Relaxed structures: LiAuC2

In LiAuC2, a fraction x of the Li atoms was replaced by Na. Every composition used one cell of 12 atoms with 3 of these sites, and the atoms and the lattice relaxed.

LiAuC2 (P-6m2), relaxed in MS2 (GPAW):
{"group": "P-6m2", "cell": {"a": 3.763, "c": 5.24}, "sites": [["Au", "1d", "1/3", "2/3", 0.5], ["C", "2h", "1/3", "2/3", 0.1181], ["Li", "1a", 0, 0, 0]]}

LiAuC2 (P-6m2), relaxed in LDA (SIESTA):
{"group": "P-6m2", "cell": {"a": 3.655, "c": 5.185}, "sites": [["Au", "1d", "1/3", "2/3", 0.5], ["C", "2h", "1/3", "2/3", 0.1221], ["Li", "1a", 0, 0, 0]]}

NaLi2Au3C6 (R32), relaxed in PBEsol (our DFT code):
{"group": "R32", "cell": {"a": 6.814, "c": 15.453}, "sites": [["Au", "9e", 0, 0.2883, 0.5], ["C", "18f", 0.0147, 0.3775, 0.0399], ["Li", "6c", 0, 0, 0.3141], ["Na", "3a", 0, 0, 0]]}

NaLi2Au3C6 (R32), relaxed in MS2 (GPAW):
{"group": "R32", "cell": {"a": 6.809, "c": 15.618}, "sites": [["Au", "9e", 0, 0.2867, 0.5], ["C", "18f", 0.0156, 0.3782, 0.0392], ["Li", "6c", 0, 0, 0.311], ["Na", "3a", 0, 0, 0]]}

NaLi2Au3C6 (R32), relaxed in LDA (SIESTA):
{"group": "R32", "cell": {"a": 6.508, "c": 15.43}, "sites": [["Au", "9e", 0, 0.2769, 0.5], ["C", "18f", 0.0218, 0.3859, 0.0402], ["Li", "6c", 0, 0, 0.2939], ["Na", "3a", 0, 0, 0]]}

Na2LiAu3C6 (R32), relaxed in PBEsol (our DFT code):
{"group": "R32", "cell": {"a": 7.191, "c": 15.481}, "sites": [["Au", "9e", 0, 0.3645, 0.5], ["C", "18f", 0.0108, 0.3105, 0.96], ["Li", "3a", 0, 0, 0], ["Na", "6c", 0, 0, 0.3497]]}

Na2LiAu3C6 (R32), relaxed in MS2 (GPAW):
{"group": "R32", "cell": {"a": 7.172, "c": 15.646}, "sites": [["Au", "9e", 0, 0.3659, 0.5], ["C", "18f", 0.0123, 0.3117, 0.9607], ["Li", "3a", 0, 0, 0], ["Na", "6c", 0, 0, 0.3538]]}

NaAuC2 (P-6m2), relaxed in r2SCAN (our DFT code):
{"group": "P-6m2", "cell": {"a": 4.374, "c": 5.193}, "sites": [["Au", "1d", "1/3", "2/3", 0.5], ["C", "2h", "1/3", "2/3", 0.1194], ["Na", "1a", 0, 0, 0]]}

NaAuC2 (P-6m2), relaxed in PBEsol (our DFT code):
{"group": "P-6m2", "cell": {"a": 4.389, "c": 5.177}, "sites": [["Au", "1d", "1/3", "2/3", 0.5], ["C", "2h", "1/3", "2/3", 0.1205], ["Na", "1a", 0, 0, 0]]}

NaAuC2 (P-6m2), relaxed in MS2 (GPAW):
{"group": "P-6m2", "cell": {"a": 4.379, "c": 5.232}, "sites": [["Au", "1d", "1/3", "2/3", 0.5], ["C", "2h", "1/3", "2/3", 0.1184], ["Na", "1a", 0, 0, 0]]}

NaAuC2 (P-6m2), relaxed in LDA (SIESTA):
{"group": "P-6m2", "cell": {"a": 4.197, "c": 5.175}, "sites": [["Au", "1d", "1/3", "2/3", 0.5], ["C", "2h", "1/3", "2/3", 0.1223], ["Na", "1a", 0, 0, 0]]}
